Relaxed structures: MoN

Biaxial strain was applied to MoN in the (0001) plane. Positive strain is tensile. The atoms and the rest of the lattice relaxed, so that the only stress is the imposed one.

MoN (P63mc), -2% biaxial strain in the (0001) plane, relaxed in PBE (Quantum ESPRESSO):
{"group": "P6_3mc", "cell": {"a": 5.629, "c": 5.728}, "sites": [["Mo", "2a", 0, 0, 0.4847], ["Mo", "6c", 0.0184, 0.5092, 0.9926], ["N", "2b", "1/3", "2/3", 0.7234], ["N", "6c", 0.1667, 0.3335, 0.247]]}

MoN (P63mc), -1% biaxial strain in the (0001) plane, relaxed in PBE (Quantum ESPRESSO):
{"group": "P6_3mc", "cell": {"a": 5.686, "c": 5.692}, "sites": [["Mo", "2a", 0, 0, 0.4846], ["Mo", "6c", 0.0212, 0.5106, 0.9928], ["N", "2b", "1/3", "2/3", 0.722], ["N", "6c", 0.1666, 0.3333, 0.2474]]}

MoN (P63mc), +1% biaxial strain in the (0001) plane, relaxed in PBE (Quantum ESPRESSO):
{"group": "P6_3mc", "cell": {"a": 5.801, "c": 5.626}, "sites": [["Mo", "2a", 0, 0, 0.4847], ["Mo", "6c", 0.0262, 0.5131, 0.9928], ["N", "2b", "1/3", "2/3", 0.72], ["N", "6c", 0.1664, 0.3327, 0.248]]}

MoN (P63mc), +2% biaxial strain in the (0001) plane, relaxed in PBE (Quantum ESPRESSO):
{"group": "P6_3mc", "cell": {"a": 5.858, "c": 5.59}, "sites": [["Mo", "2a", 0, 0, 0.4846], ["Mo", "6c", 0.0287, 0.5143, 0.9929], ["N", "2b", "1/3", "2/3", 0.7192], ["N", "6c", 0.1662, 0.3323, 0.2482]]}

MoN (P63mc), +2% biaxial strain in the (0001) plane, other dimensions held, relaxed in PBE (Quantum ESPRESSO):
{"group": "P6_3mc", "cell": {"a": 5.858, "c": 5.659}, "sites": [["Mo", "2a", 0, 0, 0.483], ["Mo", "6c", 0.0284, 0.5142, 0.9934], ["N", "2b", "1/3", "2/3", 0.7207], ["N", "6c", 0.1663, 0.3325, 0.2477]]}
